Relaxed structures: Ge2SiN4

In Ge2SiN4, one N atom in 16 (site 1 of 4) was replaced by C, O or S. All runs used one cell of 28 atoms, in which the atoms and the lattice relaxed.

C substituting for N (site 1 of 4) in Ge2SiN4 (P21/m), 1 in 16, spin-polarized, relaxed in PBE (VASP):
28
Lattice="0 -6.0776 0 8.0251 0 -0.0369 3.9806 3.0388 6.941" pbc="T T T"
N 2.484 -3.797 0.102
N 2.484 -0.761 0.102
Ge 2.519 -5.318 1.149
Ge 2.552 -2.279 1.145
Si 5.74 -5.318 1.557
Si 5.675 -2.279 1.589
N 6.5 -3.782 2.022
N 6.5 -0.776 2.022
N 9.042 0.76 2.22
N 4.053 -2.279 2.274
N 9.125 -2.279 2.278
C 4.056 0.76 2.273
Ge 8.207 -3.792 2.794
Ge 8.207 -0.766 2.794
Ge 3.794 -2.279 4.141
Ge 3.809 0.76 4.16
N 7.948 -3.794 4.635
N 7.948 -0.764 4.635
N 2.915 -3.798 4.693
N 2.915 -0.76 4.693
N 5.534 -2.279 4.844
N 5.542 0.76 4.881
Si 6.335 -0.758 5.304
Si 6.335 2.277 5.304
Ge 9.436 -0.759 5.743
Ge 9.436 2.279 5.743
N 9.532 -2.279 6.768
N 9.458 0.76 6.794

O substituting for N (site 1 of 4) in Ge2SiN4 (P21/m), 1 in 16, relaxed in PBE (VASP):
28
Lattice="0 -6.1047 0 8.0229 0 -0.0328 3.9831 3.0523 6.9666" pbc="T T T"
N 2.515 -3.795 0.095
N 2.515 -0.784 0.095
Ge 2.496 -5.342 1.103
Ge 2.552 -2.289 1.161
Si 5.72 -5.342 1.585
Si 5.654 -2.289 1.594
N 6.463 -3.811 2.05
N 6.463 -0.768 2.05
O 4.124 0.763 2.248
N 4.046 -2.289 2.281
N 9.087 -2.289 2.251
N 9.076 0.763 2.258
Ge 8.197 -3.811 2.807
Ge 8.197 -0.767 2.807
Ge 3.812 -2.289 4.141
Ge 3.816 0.763 4.229
N 7.955 -3.807 4.65
N 7.955 -0.771 4.65
N 2.909 -3.804 4.691
N 2.909 -0.775 4.691
N 5.543 -2.289 4.882
N 5.56 0.763 4.9
Si 6.354 -0.76 5.322
Si 6.354 2.286 5.322
Ge 9.432 -0.77 5.777
Ge 9.432 2.296 5.777
N 9.466 -2.289 6.838
N 9.483 0.763 6.818

S substituting for N (site 1 of 4) in Ge2SiN4 (P21/m), 1 in 16, relaxed in PBE (VASP):
28
Lattice="0 -6.1554 0 8.1479 0 -0.0803 4.0045 3.0777 7.0528" pbc="T T T"
N 2.452 -3.818 0.029
N 2.452 -0.798 0.029
Ge 2.233 -5.386 0.947
Ge 2.614 -2.308 1.153
Si 6 -5.386 1.474
Si 5.743 -2.308 1.574
N 6.638 -3.816 1.966
N 6.638 -0.8 1.966
N 9.116 0.769 2.219
N 4.135 -2.308 2.28
N 9.311 -2.308 2.311
S 4.027 0.769 2.325
Ge 8.334 -3.812 2.819
Ge 8.334 -0.805 2.819
Ge 3.852 -2.308 4.176
Ge 3.828 0.769 4.578
N 8.06 -3.843 4.678
N 8.06 -0.773 4.678
N 2.97 -3.813 4.902
N 5.645 -2.308 4.868
N 2.97 -0.804 4.902
N 5.665 0.769 4.878
Si 6.44 -0.774 5.329
Si 6.44 2.313 5.329
Ge 9.535 -0.765 5.823
Ge 9.535 2.304 5.823
N 9.592 -2.308 6.855
N 9.516 0.769 6.885
